Monoclinic MgAs2O4 from first principles

MgAs2O4 was derived from MgBi2O4 (C2/m) by replacing Bi by As.

r2SCAN: meta-GGA DFT (our DFT code), gave the structure
HSE06: hybrid DFT (our DFT code), at the r2SCAN geometry
PBEsol: plane-wave DFT (our DFT code), relaxed for itself
MACE-MPA-0: machine-learned potential, relaxed for itself

Computing times, on virtual CPUs of a shared AMD EPYC server
Method | k-points | One run
r2SCAN (our DFT code) | 8×8×4 | 56 s on 1 CPU
PBEsol (our DFT code) | 8×8×4 | 33 s on 1 CPU
HSE06 (our DFT code) | 5×5×3 | 49 s on 1 CPU
LC-ωPBE (our DFT code) | 5×5×3 | 63 s on 1 CPU
MACE-MPA-0 | n/a | under 1 s on 1 CPU
One run is the wall time to compute the 7-atom cell from scratch, at fixed geometry with those k-points, plus any analysis of its bands, orbitals and charges, which differs between methods.

The crystal is monoclinic (C2/m). Its primitive cell in fractional coordinates:
a, b, c = 5.543, 5.543, 7.15 Å; α, β, γ = 112.9°, 112.9°, 31.61°
O 0.3335 0.3335 0.1993
O 0.6665 0.6665 0.8007
O 0.1275 0.1275 0.4906
O 0.8725 0.8725 0.5094
Mg 0.5 0.5 0.5
As 0.7472 0.7472 0.2589
As 0.2528 0.2528 0.7411

Mg has 6 O at 2.05 to 2.17 Å; As has 3 O at 1.75 to 1.90 Å.

At 0 K, r2SCAN finds no imaginary vibration at the zone centre.

Property | r2SCAN | HSE06 | PBEsol | MACE-MPA-0
Band gap (eV) | 3.36 | 4.19 | 2.76 | n/a
Formation energy (eV/atom) | −1.661 | n/a | −1.599 | −1.706
Volume per atom (Å³) | 15.04 | n/a | 14.20 | 15.56
Mean static permittivity | 9.1 | n/a | 13.4 | n/a
Bulk modulus (GPa) | n/a | n/a | 30 | 30
Harmonic-mean hole mass (m_e) | 1.79 | n/a | 3.60 | n/a
Long-wavelength refractive index | 1.83 | n/a | 1.98 | n/a
Shear modulus (GPa) | n/a | n/a | 28 | 22
Debye temperature from elasticity (K) | n/a | n/a | 356 | 323

In r2SCAN the gap is indirect; the valence edge is mainly O p. LC-ωPBE typically makes a semiconductor's gap 4.5 eV too wide. The hybrid LC-ωPBE in our DFT code disagrees on the band gap, giving 9.50 eV. The cohesive energies that follow leave out zero-point motion and spin-orbit coupling. Auxiliary-field quantum Monte Carlo (AFQMC, in our DFT code with VASP) gives a cohesive energy of 4.35 ± 0.07 eV/atom at the r2SCAN geometry, while PBEsol gives 4.73, r2SCAN gives 4.34, Hartree-Fock gives 2.16 and the RPA on Hartree-Fock's orbitals gives 3.85.